Relaxed structures: Pb5Se2Te3

In Pb5Se2Te3, every Pb atom was replaced by Cd, Sn, Eu or Hg. Each began in the structure of Pb5Se2Te3, and the atoms and the lattice relaxed within its symmetry.

Pb5Se2Te3 (Immm), relaxed in r2SCAN (VASP):
{"group": "Immm", "cell": {"a": 4.512, "b": 6.418, "c": 22.603}, "sites": [["Pb", "2b", 0, 0.5, 0.5], ["Pb", "4j", 0, 0.5, 0.1051], ["Pb", "4j", 0, 0.5, 0.2932], ["Se", "4i", 0, 0, 0.2998], ["Te", "2c", 0, 0, 0.5], ["Te", "4i", 0, 0, 0.1033]]}

Pb5Se2Te3 (Immm), relaxed in PBEsol (VASP):
{"group": "Immm", "cell": {"a": 4.451, "b": 6.33, "c": 22.293}, "sites": [["Pb", "2b", 0, 0.5, 0.5], ["Pb", "4j", 0, 0.5, 0.105], ["Pb", "4j", 0, 0.5, 0.2932], ["Se", "4i", 0, 0, 0.3001], ["Te", "2c", 0, 0, 0.5], ["Te", "4i", 0, 0, 0.1032]]}

Cd5Se2Te3 (Immm), unstable to distortion according to a learned potential, relaxed in r2SCAN (VASP):
{"group": "Immm", "cell": {"a": 4.158, "b": 5.957, "c": 21.096}, "sites": [["Cd", "2b", 0, 0.5, 0.5], ["Cd", "4j", 0, 0.5, 0.1067], ["Cd", "4j", 0, 0.5, 0.2916], ["Se", "4i", 0, 0, 0.298], ["Te", "2c", 0, 0, 0.5], ["Te", "4i", 0, 0, 0.1049]]}

Cd5Se2Te3 (Immm), unstable to distortion according to a learned potential, relaxed in PBEsol (VASP):
{"group": "Immm", "cell": {"a": 4.072, "b": 5.91, "c": 20.971}, "sites": [["Cd", "2b", 0, 0.5, 0.5], ["Cd", "4j", 0, 0.5, 0.1069], ["Cd", "4j", 0, 0.5, 0.2915], ["Se", "4i", 0, 0, 0.2984], ["Te", "2c", 0, 0, 0.5], ["Te", "4i", 0, 0, 0.1047]]}

Sn5Se2Te3 (Immm), relaxed in PBEsol (VASP):
{"group": "Immm", "cell": {"a": 4.348, "b": 6.178, "c": 21.721}, "sites": [["Se", "4i", 0, 0, 0.3003], ["Sn", "2b", 0, 0.5, 0.5], ["Sn", "4j", 0, 0.5, 0.1053], ["Sn", "4j", 0, 0.5, 0.2932], ["Te", "2c", 0, 0, 0.5], ["Te", "4i", 0, 0, 0.1032]]}

Hg5Se2Te3 (Immm), unstable to distortion according to a learned potential, relaxed in PBEsol (VASP):
{"group": "Immm", "cell": {"a": 4.13, "b": 5.912, "c": 20.863}, "sites": [["Hg", "2b", 0, 0.5, 0.5], ["Hg", "4j", 0, 0.5, 0.1056], ["Hg", "4j", 0, 0.5, 0.2928], ["Se", "4i", 0, 0, 0.2974], ["Te", "2c", 0, 0, 0.5], ["Te", "4i", 0, 0, 0.1051]]}

Sn5Se2Te3 (Immm), held on the lattice of Pb5Se2Te3, relaxed in r2SCAN (VASP):
{"group": "Immm", "cell": {"a": 4.512, "b": 6.417, "c": 22.606}, "sites": [["Se", "4i", 0, 0, 0.2994], ["Sn", "2b", 0, 0.5, 0.5], ["Sn", "4j", 0, 0.5, 0.1051], ["Sn", "4j", 0, 0.5, 0.2933], ["Te", "2c", 0, 0, 0.5], ["Te", "4i", 0, 0, 0.1032]]}

Sn5Se2Te3 (Immm), held on the lattice of Pb5Se2Te3, relaxed in PBEsol (VASP):
{"group": "Immm", "cell": {"a": 4.452, "b": 6.329, "c": 22.295}, "sites": [["Se", "4i", 0, 0, 0.2997], ["Sn", "2b", 0, 0.5, 0.5], ["Sn", "4j", 0, 0.5, 0.1053], ["Sn", "4j", 0, 0.5, 0.2933], ["Te", "2c", 0, 0, 0.5], ["Te", "4i", 0, 0, 0.1031]]}
